IrAsS (Pmn21)

This crystal was modelled from IrSbS (Pmn21; itself made from CoSbS by substitution) by replacing Sb by P, then replacing P by As.

VASP relaxed the cell in LDA, with PBE PAW potentials (S, As, Ir), a 450 eV cutoff, Gaussian smearing of 0.1 eV. That geometry also served for the hybrid HSE06@PBE (GPAW). A copy was also relaxed with the machine-learned potential PET-MAD-S 1.6.

Computing times, on virtual CPUs of a shared server
Method | k-points | One run
LDA (VASP) | 10×8×6 | not given
HSE06@PBE (GPAW) | 6×4×4 | 3.4 min on 6 CPUs
PET-MAD-S 1.6 | n/a | under 1 s on 1 CPU
One run is the wall time to compute the 6-atom cell from scratch, at fixed geometry with those k-points, plus any analysis of its bands, orbitals and charges, which differs between methods.

The HSE06@PBE k-mesh misses a band edge, which was reached by a step of 0.08 eV along the LDA bands. Spin-orbit coupling is left out of the properties listed below, though the crystal holds Ir. The formation energy's elemental references include the S8 molecule. In LDA, the valence edge lies off the points of symmetry and was only roughly located, which at times puts the hole mass 10% or more off.

Property | Method and value
Band gap (eV) | LDA gives 0.86, HSE06@PBE gives 1.74
Formation energy (eV/atom) | LDA gives −0.674, PET-MAD-S 1.6 gives −0.677
Volume per atom (Å³) | LDA gives 16.51, PET-MAD-S 1.6 gives 16.96
Bulk modulus (GPa) | PET-MAD-S 1.6 gives 152
Harmonic-mean electron mass (m_e) | LDA gives 0.546
Harmonic-mean hole mass (m_e) | LDA gives 0.44

In LDA the gap is indirect; the valence edge is mainly S p, Ir d and As p; the conduction edge is mainly Ir d.

At 0 K, PET-MAD-S 1.6 finds no imaginary vibration in a supercell of 48 atoms.

The crystal is orthorhombic (Pmn21). Its primitive cell in fractional coordinates:
a, b, c = 3.694, 4.649, 5.768 Å; α, β, γ = 90°, 90°, 90°
S 0.5 0.5533 0.1232
S 0 0.4467 0.6232
As 0 0.0419 0.3816
As 0.5 0.9581 0.8816
Ir 0 0.258 0.0029
Ir 0.5 0.742 0.5029